Relaxed structures: AlB5N6

A uniaxial stress strained AlB5N6 along [1-100]. Positive strain is tensile. Indices refer to the conventional cell of the ordered crystal (P-62m). On the hexagonal axes of the simpler crystal in which B and Al aren't told apart, [1-100] is of the type <11-20>. The atoms and the rest of the lattice relaxed, so that the only stress is the imposed one.

AlB5N6 (P-62m), -1.5% uniaxial strain along [1-100], relaxed in PBE+D3(BJ) (Quantum ESPRESSO):
{"group": "Amm2", "cell": {"a": 6.444, "b": 7.723, "c": 4.55}, "sites": [["Al", "2a", 0, 0, 0.0089], ["B", "2b", 0.5, 0, 0.3282], ["B", "4d", 0, 0.1672, 0.5065], ["B", "4e", 0.5, 0.1668, 0.8273], ["N", "2a", 0, 0, 0.3876], ["N", "2b", 0.5, 0, 0.6609], ["N", "4d", 0, 0.1908, 0.8134], ["N", "4e", 0.5, 0.1663, 0.16]]}

AlB5N6 (P-62m), -3% uniaxial strain along [1-100], relaxed in PBE+D3(BJ) (Quantum ESPRESSO):
{"group": "Amm2", "cell": {"a": 6.44, "b": 7.605, "c": 4.573}, "sites": [["Al", "2a", 0, 0, 0.0175], ["B", "2b", 0.5, 0, 0.3229], ["B", "4d", 0, 0.1678, 0.5126], ["B", "4e", 0.5, 0.1668, 0.8219], ["N", "2a", 0, 0, 0.3928], ["N", "2b", 0.5, 0, 0.6548], ["N", "4d", 0, 0.1904, 0.8175], ["N", "4e", 0.5, 0.1664, 0.154]]}

AlB5N6 (P-62m), -4.5% uniaxial strain along [1-100], relaxed in PBE+D3(BJ) (Quantum ESPRESSO):
{"group": "Amm2", "cell": {"a": 6.426, "b": 7.488, "c": 4.597}, "sites": [["Al", "2a", 0, 0, 0.0241], ["B", "2b", 0.5, 0, 0.3196], ["B", "4d", 0, 0.1684, 0.5169], ["B", "4e", 0.5, 0.1667, 0.8184], ["N", "2a", 0, 0, 0.3962], ["N", "2b", 0.5, 0, 0.6505], ["N", "4d", 0, 0.1899, 0.8198], ["N", "4e", 0.5, 0.1664, 0.1497]]}

AlB5N6 (P-62m), -4.5% uniaxial strain along [1-100], other dimensions held, relaxed in PBE+D3(BJ) (Quantum ESPRESSO):
{"group": "Amm2", "cell": {"a": 6.445, "b": 7.488, "c": 4.527}, "sites": [["Al", "2a", 0, 0, 0.0194], ["B", "2b", 0.5, 0, 0.3223], ["B", "4d", 0, 0.168, 0.5137], ["B", "4e", 0.5, 0.1668, 0.8213], ["N", "2a", 0, 0, 0.3937], ["N", "2b", 0.5, 0, 0.6534], ["N", "4d", 0, 0.1903, 0.8178], ["N", "4e", 0.5, 0.1664, 0.1526]]}
